Relaxed structures: In6N2P3As

In In6N2P3As, every In atom was replaced by Al or Ga. Each began in the structure of In6N2P3As, and the atoms and the lattice relaxed within its symmetry.

In6N2P3As (Cm), relaxed in PBEsol (VASP):
{"group": "Cm", "cell": {"a": 6.841, "b": 11.903, "c": 6.86, "beta": 108.96}, "sites": [["As", "2a", 0.4578, 0.5, 0.8834], ["In", "2a", 0.3335, 0.5, 0.4877], ["In", "2a", 0.3681, 0, 0.9805], ["In", "4b", 0.3023, 0.3081, 0.9792], ["In", "4b", 0.3474, 0.1657, 0.538], ["N", "4b", 0.4576, 0.1649, 0.876], ["P", "2a", 0.4533, 0, 0.3709], ["P", "4b", 0.4613, 0.3263, 0.3706]]}

Al6N2P3As (Cm), relaxed in PBEsol (VASP):
{"group": "Cm", "cell": {"a": 6.236, "b": 10.839, "c": 6.279, "beta": 108.85}, "sites": [["Al", "2a", 0.1221, 0.5, 0.0243], ["Al", "2a", 0.1679, 0, 0.5142], ["Al", "4b", 0.1493, 0.3345, 0.4509], ["Al", "4b", 0.2045, 0.198, 0.026], ["As", "2a", 0.0403, 0, 0.1139], ["N", "4b", 0.0428, 0.3354, 0.1251], ["P", "2a", 0.0506, 0.5, 0.6316], ["P", "4b", 0.038, 0.1759, 0.631]]}

Ga6N2P3As (Cm), relaxed in r2SCAN (VASP):
{"group": "Cm", "cell": {"a": 6.321, "b": 10.976, "c": 6.33, "beta": 109.08}, "sites": [["As", "2a", 0.4567, 0.5, 0.8764], ["Ga", "2a", 0.3312, 0.5, 0.4819], ["Ga", "2a", 0.3677, 0, 0.9806], ["Ga", "4b", 0.3043, 0.3077, 0.9792], ["Ga", "4b", 0.3475, 0.1656, 0.5412], ["N", "4b", 0.4575, 0.1647, 0.8751], ["P", "2a", 0.4545, 0, 0.3735], ["P", "4b", 0.4606, 0.3256, 0.3733]]}

Ga6N2P3As (Cm), relaxed in PBEsol (VASP):
{"group": "Cm", "cell": {"a": 6.302, "b": 10.949, "c": 6.313, "beta": 109.03}, "sites": [["As", "2a", 0.4568, 0.5, 0.8777], ["Ga", "2a", 0.331, 0.5, 0.4816], ["Ga", "2a", 0.3691, 0, 0.98], ["Ga", "4b", 0.303, 0.3067, 0.9788], ["Ga", "4b", 0.3481, 0.1655, 0.5421], ["N", "4b", 0.4576, 0.1645, 0.8753], ["P", "2a", 0.4535, 0, 0.3726], ["P", "4b", 0.461, 0.3254, 0.3728]]}
